Relaxed structures: ZnTiO3

Films of ZnTiO3 with (010) faces were cut to different thicknesses. Each has the bulk's composition, and bare surfaces. Indices refer to the conventional cell of the ordered crystal (Pna21). The in-plane lattice was held at the bulk's, and all atoms relaxed.

The (010) surface of ZnTiO3 (Pna21), 5.1 Å film, relaxed in PBE:
20
Lattice="7.6734 0 0 0 5.3468 0 0 0 17.7178" pbc="T T F"
O 0.459 1.67 6.775
O 3.362 1.67 6.775
O 5.748 0.363 7.087
Zn 1.911 2.886 7.141
Ti 3.848 0.227 7.645
Ti 7.647 0.227 7.645
O 1.911 4.759 7.559
Zn 5.748 2.342 7.77
O 4.29 3.621 8.414
O 7.205 3.621 8.414
O 4.29 0.948 9.304
O 7.205 0.948 9.304
Zn 5.748 5.016 9.948
Ti 3.848 2.901 10.073
Ti 7.647 2.901 10.073
O 1.911 2.085 10.159
Zn 1.911 0.212 10.577
O 5.748 3.037 10.631
O 0.459 4.343 10.943
O 3.362 4.343 10.943

The (010) surface of ZnTiO3 (Pna21), 7.6 Å film, relaxed in PBE:
30
Lattice="7.6734 0 0 0 5.3468 0 0 0 20.2618" pbc="T T F"
O 3.383 1.103 6.45
O 5.978 5.012 6.83
O 7.638 1.933 6.961
Zn 1.999 2.037 7.41
Zn 6.094 3.032 7.468
Ti 4.214 5.268 7.461
Ti 7.507 0.312 7.879
O 1.603 5.224 8.039
O 4.18 3.374 8.143
O 4.487 0.821 9.022
O 6.999 3.96 9.033
O 1.744 2.473 9.369
O 7.154 1.144 9.519
Zn 1.972 0.165 9.97
Ti 3.996 2.577 9.995
Ti 0.159 2.77 10.267
Zn 5.809 5.182 10.292
O 3.317 4.202 10.743
O 5.581 2.874 10.893
O 3.162 1.386 11.228
O 0.65 4.526 11.24
O 0.343 1.973 12.119
O 5.44 0.123 12.223
Ti 3.67 5.035 12.382
Ti 0.377 0.079 12.8
Zn 2.258 2.315 12.794
Zn 5.835 3.31 12.852
O 3.802 3.414 13.301
O 2.141 0.335 13.432
O 7.219 4.244 13.811

The (010) surface of ZnTiO3 (Pna21), 10.2 Å film, relaxed in PBE:
40
Lattice="7.6734 0 0 0 5.3468 0 0 0 22.8057" pbc="T T F"
O 0.476 1.628 6.784
O 3.345 1.627 6.783
O 5.747 0.347 7.042
Zn 1.912 2.786 7.517
Ti 3.892 0.206 7.631
Ti 7.602 0.207 7.631
Zn 5.748 2.355 7.742
O 1.91 4.804 7.885
O 4.306 3.578 8.441
O 7.188 3.58 8.442
O 4.301 0.955 9.273
O 7.192 0.956 9.272
O 1.909 2.25 9.575
Zn 1.912 0.19 9.99
Ti 0.027 2.831 10.081
Ti 3.802 2.832 10.083
Zn 5.749 5.185 10.193
O 5.746 3.021 10.688
O 0.483 4.393 10.952
O 3.335 4.391 10.953
O 0.483 1.72 11.854
O 3.335 1.718 11.853
O 5.746 0.347 12.118
Zn 5.749 2.511 12.613
Ti 0.027 0.158 12.725
Ti 3.802 0.159 12.723
Zn 1.912 2.863 12.815
O 1.909 4.923 13.231
O 4.301 3.628 13.533
O 7.192 3.63 13.533
O 4.306 0.905 14.364
O 7.188 0.906 14.363
O 1.91 2.131 14.921
Zn 5.748 5.029 15.064
Ti 3.892 2.879 15.175
Ti 7.602 2.88 15.174
Zn 1.912 0.113 15.289
O 5.747 3.02 15.764
O 0.476 4.301 16.022
O 3.345 4.3 16.022
